Relaxed structures: Zn2TeSe

In Zn2TeSe, one Se atom in 8 was replaced by Cl or As. All runs used one cell of 32 atoms, in which the atoms and the lattice relaxed.

Cl substituting for Se in Zn2TeSe (P-4m2), 1 in 8, relaxed in PBEsol:
32
Lattice="5.816 -5.9073 5.9062 5.8154 5.9067 -5.9062 5.8154 5.9067 5.9062" pbc="T T T"
Te 1.476 1.496 -1.481
Te 7.293 7.365 -1.487
Se 10.152 4.395 -1.449
Zn 5.745 3.056 -0.11
Zn 8.831 0.018 0.012
Zn 11.524 2.934 0.012
Zn 8.835 5.897 0.021
Zn 11.519 8.869 0.021
Te 1.477 -1.475 1.488
Cl 4.362 1.476 1.464
Se 10.177 1.476 1.47
Te 7.247 4.428 1.488
Se 10.177 7.383 1.469
Zn 11.524 0.018 2.927
Zn 8.83 2.934 2.927
Zn 11.519 5.897 2.917
Zn 8.835 8.869 2.917
Zn 5.746 -0.105 3.049
Zn 14.609 3.057 3.049
Se 10.152 -1.443 4.389
Te 7.246 1.495 4.419
Se 10.202 4.395 4.389
Te 13.062 7.364 4.425
Se 16.018 4.464 4.457
Zn 8.793 5.804 5.796
Zn 8.835 0.029 5.89
Zn 11.52 2.923 5.89
Te 7.292 -1.479 7.357
Se 10.177 1.476 7.376
Te 13.063 4.431 7.357
Zn 11.519 0.028 8.861
Zn 8.835 2.924 8.861

As substituting for Se in Zn2TeSe (P-4m2), 1 in 8, relaxed in PBEsol:
{"group": "I-42m", "cell": {"a": 11.691, "c": 11.692}, "sites": [["As", "2b", 0, 0, 0.5], ["Se", "2a", 0, 0, 0], ["Se", "4c", 0, 0.5, 0], ["Se", "8i", 0.2495, 0.2495, 0.9991], ["Te", "16j", 0.0013, 0.2498, 0.2502], ["Zn", "8i", 0.1218, 0.1218, 0.389], ["Zn", "8i", 0.1247, 0.1247, 0.8835], ["Zn", "16j", 0.1249, 0.3741, 0.6155]]}
